Relaxed structures: Zr6PdSn2

One point defect at a time was put into Zr6PdSn2: Sn vacancy; Sn interstitial. The perfect cell has 27 atoms. Its lattice was held, and the atoms relaxed.

A neutral Sn vacancy in Zr6PdSn2 (P31m), 27-atom cell, relaxed in r2SCAN:
{"group": "R3", "cell": {"a": 13.883, "c": 10.723}, "sites": [["Pd", "9b", 0.0029, 0.6672, 0.6667], ["Sn", "3a", 0, 0, 0.1725], ["Sn", "3a", 0, 0, 0.8289], ["Sn", "9b", 0.001, 0.3369, 0.5], ["Zr", "9b", 0.0825, 0.5813, 0.1647], ["Zr", "9b", 0.0835, 0.8365, 0.8302], ["Zr", "9b", 0.085, 0.8371, 0.172], ["Zr", "9b", 0.1941, 0.0633, 0.6574], ["Zr", "9b", 0.1963, 0.0649, 0.3419], ["Zr", "9b", 0.1972, 0.0646, 0.0002]]}

A neutral Sn vacancy in Zr6PdSn2 (P31m), 27-atom cell, relaxed in PBEsol:
{"group": "R3", "cell": {"a": 13.751, "c": 10.588}, "sites": [["Pd", "9b", 0.0022, 0.6673, 0.3333], ["Sn", "3a", 0, 0, 0.4966], ["Sn", "3a", 0, 0, 0.838], ["Sn", "9b", 0.0011, 0.3364, 0.1666], ["Zr", "9b", 0.0841, 0.8374, 0.4976], ["Zr", "9b", 0.0848, 0.5813, 0.8314], ["Zr", "9b", 0.0856, 0.8381, 0.8379], ["Zr", "9b", 0.1944, 0.0639, 0.3251], ["Zr", "9b", 0.1965, 0.0654, 0.0076], ["Zr", "9b", 0.1984, 0.0658, 0.6668]]}

A neutral Sn interstitial in Zr6PdSn2 (P31m), 27-atom cell, relaxed in r2SCAN:
28
Lattice="4.0077 -6.9416 -3.5744 -8.0155 0 -3.5744 4.0077 6.9416 -3.5744" pbc="T T T"
Zr -1.395 -2.681 -7.162
Pd -2.755 0 -7.222
Sn 0.121 0 -7.165
Zr 3.19 0 -7.176
Zr -1.395 2.681 -7.162
Zr 6.344 0 -5.885
Zr -2.874 -5.139 -5.553
Zr -2.874 5.139 -5.553
Sn 0.047 -4.632 -5.359
Sn -3.859 -2.294 -5.381
Sn -3.859 2.294 -5.381
Sn 0.047 4.632 -5.359
Sn 4.103 -2.131 -5.322
Sn 4.103 2.131 -5.322
Zr 1.064 -1.829 -5.203
Zr 1.064 1.829 -5.203
Zr -1.755 0 -4.916
Zr 2.482 -4.113 -3.641
Zr -4.696 0 -3.598
Zr 2.482 4.113 -3.641
Zr -1.555 -2.893 -3.492
Zr -1.555 2.893 -3.492
Zr 2.804 0 -3.433
Pd 0.146 0 -3.23
Zr 1.15 -2.052 -1.751
Zr -2.045 0 -1.769
Zr 1.15 2.052 -1.751
Pd 0.318 0 -0.343

A neutral Sn interstitial in Zr6PdSn2 (P31m), 27-atom cell, relaxed in PBEsol:
28
Lattice="3.9695 -6.8755 -3.5295 -7.9391 0 -3.5295 3.9695 6.8755 -3.5295" pbc="T T T"
Zr -1.37 -2.651 -7.073
Pd -2.739 0 -7.131
Sn 0.104 0 -7.078
Zr 3.131 0 -7.093
Zr -1.37 2.651 -7.073
Zr 6.276 0 -5.836
Zr -2.845 -5.086 -5.487
Zr -2.845 5.086 -5.487
Sn 0.046 -4.588 -5.288
Sn -3.81 -2.267 -5.316
Sn 4.063 -2.094 -5.256
Sn 4.063 2.094 -5.256
Sn -3.81 2.267 -5.316
Sn 0.046 4.588 -5.288
Zr 1.053 -1.819 -5.143
Zr 1.053 1.819 -5.143
Zr -1.747 0 -4.835
Zr 2.468 -4.077 -3.597
Zr -4.654 0 -3.551
Zr 2.468 4.077 -3.597
Zr -1.537 -2.869 -3.443
Zr 2.749 0 -3.38
Zr -1.537 2.869 -3.443
Pd 0.146 0 -3.169
Zr 1.154 -2.065 -1.727
Zr -2.043 0 -1.737
Zr 1.154 2.065 -1.727
Pd 0.336 0 -0.358
